Relaxed structures: Mg3ZnO4

Hydrostatic pressure was applied to Mg3ZnO4. The atoms and the lattice relaxed at each pressure.

Mg3ZnO4 (Pm-3m), at 5 GPa, relaxed in PBEsol (VASP):
{"group": "Pm-3m", "cell": {"a": 4.188}, "sites": [["Mg", "3c", 0, 0.5, 0.5], ["O", "1b", 0.5, 0.5, 0.5], ["O", "3d", 0, 0, 0.5], ["Zn", "1a", 0, 0, 0]]}

Mg3ZnO4 (Pm-3m), at 10 GPa, relaxed in PBEsol (VASP):
{"group": "Pm-3m", "cell": {"a": 4.154}, "sites": [["Mg", "3c", 0, 0.5, 0.5], ["O", "1b", 0.5, 0.5, 0.5], ["O", "3d", 0, 0, 0.5], ["Zn", "1a", 0, 0, 0]]}

Mg3ZnO4 (Pm-3m), at 15 GPa, relaxed in PBEsol (VASP):
{"group": "Pm-3m", "cell": {"a": 4.122}, "sites": [["Mg", "3c", 0, 0.5, 0.5], ["O", "1b", 0.5, 0.5, 0.5], ["O", "3d", 0, 0, 0.5], ["Zn", "1a", 0, 0, 0]]}

Mg3ZnO4 (Pm-3m), at 20 GPa, relaxed in PBEsol (VASP):
{"group": "Pm-3m", "cell": {"a": 4.093}, "sites": [["Mg", "3c", 0, 0.5, 0.5], ["O", "1b", 0.5, 0.5, 0.5], ["O", "3d", 0, 0, 0.5], ["Zn", "1a", 0, 0, 0]]}
